Relaxed structures: Sb3GaSe2Te4

One point defect at a time was put into a sheet of Sb3GaSe2Te4: Te vacancy (site 1 of 4); Te vacancy (site 2 of 4). The perfect cell has 20 atoms. Its lattice was held, and the atoms relaxed.

A sheet of Sb3GaSe2Te4, relaxed in PBE (VASP):
20
Lattice="-4.1841 7.2242 0 -4.1841 -7.2242 0 0 0 19.91" pbc="T T F"
Te -4.184 -2.281 6.506
Te -6.276 1.074 6.549
Te -2.092 1.074 6.549
Te -4.184 4.943 6.506
Ga -4.184 -7.156 8.096
Ga -4.184 0.068 8.096
Sb -6.276 3.584 8.082
Sb -2.092 3.584 8.082
Se -4.184 -5.075 9.822
Se -6.276 -1.123 9.829
Se -2.092 -1.123 9.829
Se -4.184 2.149 9.822
Sb -6.276 1.116 11.637
Sb -2.092 1.116 11.637
Sb -4.184 -2.423 11.657
Sb -4.184 4.801 11.657
Te -4.184 -0.103 13.435
Te -6.276 3.599 13.404
Te -2.092 3.599 13.404
Te -4.184 7.121 13.435

A neutral Te vacancy (site 1 of 4) in a sheet of Sb3GaSe2Te4, 20-atom cell, relaxed in PBE (VASP):
19
Lattice="-4.1841 7.2242 0 -4.1841 -7.2242 0 0 0 19.91" pbc="T T F"
Te -2.092 1.263 6.327
Te -4.282 -2.037 6.49
Te -4.087 5.187 6.49
Sb -2.092 -3.512 7.671
Sb -6.276 -3.593 8.133
Ga -3.73 0.026 8.17
Ga -0.454 0.026 8.17
Se -4.086 -5.191 9.534
Se -4.282 2.033 9.534
Se -2.092 -1.137 9.781
Se -6.276 -1.371 10.156
Sb -2.092 1.182 11.394
Sb -6.276 1.044 11.679
Sb -4.274 -2.563 11.92
Sb -4.094 4.661 11.92
Te -4.072 -0.057 13.333
Te -0.112 -0.057 13.333
Te -6.276 3.403 13.666
Te -6.276 -3.494 13.762

A neutral Te vacancy (site 2 of 4) in a sheet of Sb3GaSe2Te4, 20-atom cell, relaxed in PBE (VASP):
19
Lattice="-4.1841 7.2242 0 -4.1841 -7.2242 0 0 0 19.91" pbc="T T F"
Te -4.184 4.459 6.27
Te -6.111 0.989 6.593
Te -2.258 0.989 6.593
Ga -4.184 6.922 6.958
Sb -5.836 -3.686 7.986
Sb -2.532 -3.686 7.986
Ga -4.184 0.254 8.705
Se -6.059 -1.168 9.748
Se -2.309 -1.168 9.748
Se -4.184 -4.871 9.887
Se -4.184 2.384 10.018
Sb -4.184 -2.38 11.502
Sb -6.208 1.22 11.771
Sb -2.16 1.22 11.771
Sb -4.184 4.915 11.938
Te -4.184 -0.042 13.468
Te -6.256 3.631 13.482
Te -2.112 3.631 13.482
Te -4.184 -7.206 13.64
